Relaxed structures: YCuO2

Biaxial strain was applied to YCuO2 in the (11-20) plane. Positive strain is tensile. The atoms and the rest of the lattice relaxed, so that the only stress is the imposed one.

YCuO2 (R-3m), relaxed in r2SCAN+SOC (our DFT code):
{"group": "R-3m", "cell": {"a": 3.533, "c": 17.0}, "sites": [["Cu", "3b", 0, 0, 0.5], ["O", "6c", 0, 0, 0.3936], ["Y", "3a", 0, 0, 0]]}

YCuO2 (R-3m), -2% biaxial strain in the (11-20) plane, relaxed in r2SCAN (our DFT code):
{"group": "C2/m", "cell": {"a": 5.996, "b": 3.596, "c": 5.902, "beta": 109.8}, "sites": [["Cu", "2d", 0, 0.5, 0.5], ["O", "4i", 0.1041, 0.5, 0.8216], ["Y", "2a", 0, 0, 0]]}

YCuO2 (R-3m), -2% biaxial strain in the (11-20) plane, relaxed in PBEsol (our DFT code):
{"group": "C2/m", "cell": {"a": 5.965, "b": 3.579, "c": 5.864, "beta": 109.82}, "sites": [["Cu", "2d", 0, 0.5, 0.5], ["O", "4i", 0.1041, 0.5, 0.8224], ["Y", "2a", 0, 0, 0]]}

YCuO2 (R-3m), -2% biaxial strain in the (11-20) plane, relaxed in vdW-DF3-opt1 (Quantum ESPRESSO):
{"group": "C2/m", "cell": {"a": 5.966, "b": 3.58, "c": 5.893, "beta": 109.72}, "sites": [["Cu", "2d", 0, 0.5, 0.5], ["O", "4i", 0.1039, 0.5, 0.8223], ["Y", "2a", 0, 0, 0]]}

YCuO2 (R-3m), -2% biaxial strain in the (11-20) plane, relaxed in r2SCAN+SOC (our DFT code):
{"group": "C2/m", "cell": {"a": 5.996, "b": 3.596, "c": 5.902, "beta": 109.8}, "sites": [["Cu", "2d", 0, 0.5, 0.5], ["O", "4i", 0.1041, 0.5, 0.8216], ["Y", "2a", 0, 0, 0]]}

YCuO2 (R-3m), -2% biaxial strain in the (11-20) plane, relaxed in HSE06 (our DFT code):
{"group": "C2/m", "cell": {"a": 5.986, "b": 3.586, "c": 5.925, "beta": 109.68}, "sites": [["Cu", "2d", 0, 0.5, 0.5], ["O", "4i", 0.1045, 0.5, 0.8217], ["Y", "2a", 0, 0, 0]]}

YCuO2 (R-3m), -2% biaxial strain in the (11-20) plane, relaxed in WC (SIESTA):
{"group": "C2/m", "cell": {"a": 5.958, "b": 3.574, "c": 5.893, "beta": 109.7}, "sites": [["Cu", "2d", 0, 0.5, 0.5], ["O", "4i", 0.1041, 0.5, 0.8228], ["Y", "2a", 0, 0, 0]]}

YCuO2 (R-3m), -1% biaxial strain in the (11-20) plane, relaxed in r2SCAN (our DFT code):
{"group": "C2/m", "cell": {"a": 6.058, "b": 3.563, "c": 5.962, "beta": 109.8}, "sites": [["Cu", "2d", 0, 0.5, 0.5], ["O", "4i", 0.1053, 0.5, 0.8203], ["Y", "2a", 0, 0, 0]]}

YCuO2 (R-3m), -1% biaxial strain in the (11-20) plane, relaxed in PBEsol (our DFT code):
{"group": "C2/m", "cell": {"a": 6.026, "b": 3.546, "c": 5.923, "beta": 109.82}, "sites": [["Cu", "2d", 0, 0.5, 0.5], ["O", "4i", 0.1055, 0.5, 0.8211], ["Y", "2a", 0, 0, 0]]}

YCuO2 (R-3m), -1% biaxial strain in the (11-20) plane, relaxed in vdW-DF3-opt1 (Quantum ESPRESSO):
{"group": "C2/m", "cell": {"a": 6.027, "b": 3.547, "c": 5.953, "beta": 109.72}, "sites": [["Cu", "2d", 0, 0.5, 0.5], ["O", "4i", 0.1054, 0.5, 0.821], ["Y", "2a", 0, 0, 0]]}

YCuO2 (R-3m), -1% biaxial strain in the (11-20) plane, relaxed in r2SCAN+SOC (our DFT code):
{"group": "C2/m", "cell": {"a": 6.057, "b": 3.563, "c": 5.962, "beta": 109.8}, "sites": [["Cu", "2d", 0, 0.5, 0.5], ["O", "4i", 0.1053, 0.5, 0.8203], ["Y", "2a", 0, 0, 0]]}

YCuO2 (R-3m), -1% biaxial strain in the (11-20) plane, relaxed in HSE06 (our DFT code):
{"group": "C2/m", "cell": {"a": 6.047, "b": 3.555, "c": 5.985, "beta": 109.68}, "sites": [["Cu", "2d", 0, 0.5, 0.5], ["O", "4i", 0.1056, 0.5, 0.8206], ["Y", "2a", 0, 0, 0]]}

YCuO2 (R-3m), -1% biaxial strain in the (11-20) plane, relaxed in WC (SIESTA):
{"group": "C2/m", "cell": {"a": 6.019, "b": 3.541, "c": 5.953, "beta": 109.7}, "sites": [["Cu", "2d", 0, 0.5, 0.5], ["O", "4i", 0.1056, 0.5, 0.8215], ["Y", "2a", 0, 0, 0]]}

YCuO2 (R-3m), +1% biaxial strain in the (11-20) plane, relaxed in r2SCAN (our DFT code):
{"group": "C2/m", "cell": {"a": 6.18, "b": 3.504, "c": 6.083, "beta": 109.8}, "sites": [["Cu", "2d", 0, 0.5, 0.5], ["O", "4i", 0.1072, 0.5, 0.8181], ["Y", "2a", 0, 0, 0]]}

YCuO2 (R-3m), +1% biaxial strain in the (11-20) plane, relaxed in PBEsol (our DFT code):
{"group": "C2/m", "cell": {"a": 6.148, "b": 3.485, "c": 6.043, "beta": 109.82}, "sites": [["Cu", "2d", 0, 0.5, 0.5], ["O", "4i", 0.1075, 0.5, 0.8187], ["Y", "2a", 0, 0, 0]]}

YCuO2 (R-3m), +1% biaxial strain in the (11-20) plane, relaxed in vdW-DF3-opt1 (Quantum ESPRESSO):
{"group": "C2/m", "cell": {"a": 6.149, "b": 3.485, "c": 6.073, "beta": 109.72}, "sites": [["Cu", "2d", 0, 0.5, 0.5], ["O", "4i", 0.1076, 0.5, 0.8186], ["Y", "2a", 0, 0, 0]]}

YCuO2 (R-3m), +1% biaxial strain in the (11-20) plane, relaxed in r2SCAN+SOC (our DFT code):
{"group": "C2/m", "cell": {"a": 6.18, "b": 3.504, "c": 6.083, "beta": 109.8}, "sites": [["Cu", "2d", 0, 0.5, 0.5], ["O", "4i", 0.1072, 0.5, 0.8181], ["Y", "2a", 0, 0, 0]]}

YCuO2 (R-3m), +1% biaxial strain in the (11-20) plane, relaxed in HSE06 (our DFT code):
{"group": "C2/m", "cell": {"a": 6.169, "b": 3.5, "c": 6.106, "beta": 109.68}, "sites": [["Cu", "2d", 0, 0.5, 0.5], ["O", "4i", 0.1072, 0.5, 0.8186], ["Y", "2a", 0, 0, 0]]}

YCuO2 (R-3m), +1% biaxial strain in the (11-20) plane, relaxed in WC (SIESTA):
{"group": "C2/m", "cell": {"a": 6.141, "b": 3.481, "c": 6.074, "beta": 109.7}, "sites": [["Cu", "2d", 0, 0.5, 0.5], ["O", "4i", 0.1078, 0.5, 0.8192], ["Y", "2a", 0, 0, 0]]}

YCuO2 (R-3m), +2% biaxial strain in the (11-20) plane, relaxed in r2SCAN (our DFT code):
{"group": "C2/m", "cell": {"a": 6.241, "b": 3.477, "c": 6.143, "beta": 109.8}, "sites": [["Cu", "2d", 0, 0.5, 0.5], ["O", "4i", 0.1078, 0.5, 0.8171], ["Y", "2a", 0, 0, 0]]}

YCuO2 (R-3m), +2% biaxial strain in the (11-20) plane, relaxed in PBEsol (our DFT code):
{"group": "C2/m", "cell": {"a": 6.209, "b": 3.457, "c": 6.103, "beta": 109.82}, "sites": [["Cu", "2d", 0, 0.5, 0.5], ["O", "4i", 0.1082, 0.5, 0.8176], ["Y", "2a", 0, 0, 0]]}

YCuO2 (R-3m), +2% biaxial strain in the (11-20) plane, relaxed in vdW-DF3-opt1 (Quantum ESPRESSO):
{"group": "C2/m", "cell": {"a": 6.209, "b": 3.458, "c": 6.133, "beta": 109.72}, "sites": [["Cu", "2d", 0, 0.5, 0.5], ["O", "4i", 0.1083, 0.5, 0.8176], ["Y", "2a", 0, 0, 0]]}

YCuO2 (R-3m), +2% biaxial strain in the (11-20) plane, relaxed in r2SCAN+SOC (our DFT code):
{"group": "C2/m", "cell": {"a": 6.241, "b": 3.477, "c": 6.143, "beta": 109.8}, "sites": [["Cu", "2d", 0, 0.5, 0.5], ["O", "4i", 0.1078, 0.5, 0.8171], ["Y", "2a", 0, 0, 0]]}

YCuO2 (R-3m), +2% biaxial strain in the (11-20) plane, relaxed in HSE06 (our DFT code):
{"group": "C2/m", "cell": {"a": 6.23, "b": 3.475, "c": 6.167, "beta": 109.68}, "sites": [["Cu", "2d", 0, 0.5, 0.5], ["O", "4i", 0.1076, 0.5, 0.8178], ["Y", "2a", 0, 0, 0]]}

YCuO2 (R-3m), +2% biaxial strain in the (11-20) plane, relaxed in WC (SIESTA):
{"group": "C2/m", "cell": {"a": 6.202, "b": 3.454, "c": 6.134, "beta": 109.7}, "sites": [["Cu", "2d", 0, 0.5, 0.5], ["O", "4i", 0.1085, 0.5, 0.8182], ["Y", "2a", 0, 0, 0]]}

YCuO2 (R-3m), +2% biaxial strain in the (11-20) plane, other dimensions held, relaxed in r2SCAN (our DFT code):
{"group": "C2/m", "cell": {"a": 6.241, "b": 3.533, "c": 6.143, "beta": 109.8}, "sites": [["Cu", "2d", 0, 0.5, 0.5], ["O", "4i", 0.107, 0.5, 0.8179], ["Y", "2a", 0, 0, 0]]}

YCuO2 (R-3m), +2% biaxial strain in the (11-20) plane, other dimensions held, relaxed in PBEsol (our DFT code):
{"group": "C2/m", "cell": {"a": 6.209, "b": 3.514, "c": 6.103, "beta": 109.82}, "sites": [["Cu", "2d", 0, 0.5, 0.5], ["O", "4i", 0.1073, 0.5, 0.8184], ["Y", "2a", 0, 0, 0]]}

YCuO2 (R-3m), +2% biaxial strain in the (11-20) plane, other dimensions held, relaxed in vdW-DF3-opt1 (Quantum ESPRESSO):
{"group": "C2/m", "cell": {"a": 6.209, "b": 3.515, "c": 6.133, "beta": 109.72}, "sites": [["Cu", "2d", 0, 0.5, 0.5], ["O", "4i", 0.1074, 0.5, 0.8184], ["Y", "2a", 0, 0, 0]]}

YCuO2 (R-3m), +2% biaxial strain in the (11-20) plane, other dimensions held, relaxed in r2SCAN+SOC (our DFT code):
{"group": "C2/m", "cell": {"a": 6.241, "b": 3.533, "c": 6.143, "beta": 109.8}, "sites": [["Cu", "2d", 0, 0.5, 0.5], ["O", "4i", 0.107, 0.5, 0.8179], ["Y", "2a", 0, 0, 0]]}

YCuO2 (R-3m), +2% biaxial strain in the (11-20) plane, other dimensions held, relaxed in HSE06 (our DFT code):
{"group": "C2/m", "cell": {"a": 6.23, "b": 3.527, "c": 6.167, "beta": 109.68}, "sites": [["Cu", "2d", 0, 0.5, 0.5], ["O", "4i", 0.107, 0.5, 0.8185], ["Y", "2a", 0, 0, 0]]}

YCuO2 (R-3m), +2% biaxial strain in the (11-20) plane, other dimensions held, relaxed in WC (SIESTA):
{"group": "C2/m", "cell": {"a": 6.202, "b": 3.51, "c": 6.134, "beta": 109.7}, "sites": [["Cu", "2d", 0, 0.5, 0.5], ["O", "4i", 0.1076, 0.5, 0.8191], ["Y", "2a", 0, 0, 0]]}
